Monoclinic NbSnSe2S2 from first principles

NbSnSe2S2 was modelled from NbSnS4 (P2/m; itself made from SnS2 by substitution) by replacing 50% of the S by Se in an ordered pattern.

VASP relaxed the cell in PBE+D3(BJ), with PBE PAW potentials (S, Se, Nb_sv, Sn_d), a 450 eV cutoff, Gaussian smearing of 0.1 eV. That geometry also served for LAK (VASP).

Computing times, on virtual CPUs of a shared server
Method | k-points | One run
PBE+D3(BJ) (VASP) | 6×10×6 | 3.9 min on 1 CPU
LAK (VASP) | 6×10×6 | 6.2 min on 2 CPUs
One run is the wall time to compute the 6-atom cell from scratch, at fixed geometry with those k-points, plus any analysis of its bands, orbitals and charges, which differs between methods.

The density of states is a broadened average over interpolated bands, and can be 20% or more from the value at the Fermi level itself. The formation energy's elemental references include the S8 molecule.

The crystal is monoclinic (P2/m). Its primitive cell in POSCAR format:
NbSnSe2S2
1.0
5.749 0 -0.0208
0 3.545 0
-0.0164 0 6.6391
Se S Nb Sn
2 2 1 1
Direct
0.7201 0 0.691
0.2799 0 0.309
0.2436 0.5 0.8454
0.7564 0.5 0.1546
0 0 0
0 0.5 0.5

Property | Method and value
Formation energy (eV/atom) | PBE+D3(BJ) gives −0.645
Volume per atom (Å³) | PBE+D3(BJ) gives 22.55
Density of states within 0.4 eV of E_F (states/eV per atom) | PBE+D3(BJ) gives 0.39, LAK gives 0.35

It has no band gap in PBE+D3(BJ), and the states at the Fermi level are mainly Nb d and Se p.